Relaxed structures: Cu4In3AlO8

One point defect at a time was put into Cu4In3AlO8: Cu vacancy (site 1 of 2); In vacancy (site 2 of 2). The perfect cell has 48 atoms. Its lattice was held, and the atoms relaxed.

Cu4In3AlO8 (P-3m1), relaxed in r2SCAN (VASP):
{"group": "P-3m1", "cell": {"a": 3.191, "c": 23.207}, "sites": [["Al", "1a", 0, 0, 0], ["Cu", "2d", "1/3", "2/3", 0.3725], ["Cu", "2d", "1/3", "2/3", 0.8829], ["In", "1b", 0, 0, 0.5], ["In", "2c", 0, 0, 0.2448], ["O", "2d", "1/3", "2/3", 0.2931], ["O", "2d", "1/3", "2/3", 0.4518], ["O", "2d", "1/3", "2/3", 0.8035], ["O", "2d", "1/3", "2/3", 0.9625]]}

Cu4In3AlO8 (P-3m1), relaxed in PBEsol (Quantum ESPRESSO):
{"group": "P-3m1", "cell": {"a": 3.18, "c": 23.072}, "sites": [["Al", "1a", 0, 0, 0], ["Cu", "2d", "1/3", "2/3", 0.1171], ["Cu", "2d", "1/3", "2/3", 0.6276], ["In", "1b", 0, 0, 0.5], ["In", "2c", 0, 0, 0.2448], ["O", "2d", "1/3", "2/3", 0.0376], ["O", "2d", "1/3", "2/3", 0.1964], ["O", "2d", "1/3", "2/3", 0.5484], ["O", "2d", "1/3", "2/3", 0.7069]]}

A neutral In vacancy (site 2 of 2) in Cu4In3AlO8 (P-3m1), 48-atom cell, spin-polarized, relaxed in r2SCAN (VASP):
{"group": "P-31m", "cell": {"a": 5.527, "c": 23.207}, "sites": [["Al", "1a", 0, 0, 0], ["Al", "2c", "1/3", "2/3", 0], ["Cu", "6k", 0, 0.3298, 0.1167], ["Cu", "6k", 0, 0.3628, 0.6281], ["In", "2d", "1/3", "2/3", 0.5], ["In", "2e", 0, 0, 0.246], ["In", "4h", "1/3", "2/3", 0.2432], ["O", "6k", 0, 0.3301, 0.196], ["O", "6k", 0, 0.3333, 0.0373], ["O", "6k", 0, 0.3367, 0.7076], ["O", "6k", 0, 0.3719, 0.5526]]}

A neutral In vacancy (site 2 of 2) in Cu4In3AlO8 (P-3m1), 48-atom cell, spin-polarized, relaxed in PBEsol (Quantum ESPRESSO):
{"group": "P-31m", "cell": {"a": 5.508, "c": 23.072}, "sites": [["Al", "1a", 0, 0, 0], ["Al", "2c", "1/3", "2/3", 0], ["Cu", "6k", 0, 0.3288, 0.1168], ["Cu", "6k", 0, 0.3652, 0.6279], ["In", "2d", "1/3", "2/3", 0.5], ["In", "2e", 0, 0, 0.2466], ["In", "4h", "1/3", "2/3", 0.2432], ["O", "6k", 0, 0.3293, 0.196], ["O", "6k", 0, 0.3333, 0.0375], ["O", "6k", 0, 0.3376, 0.7074], ["O", "6k", 0, 0.3706, 0.5523]]}
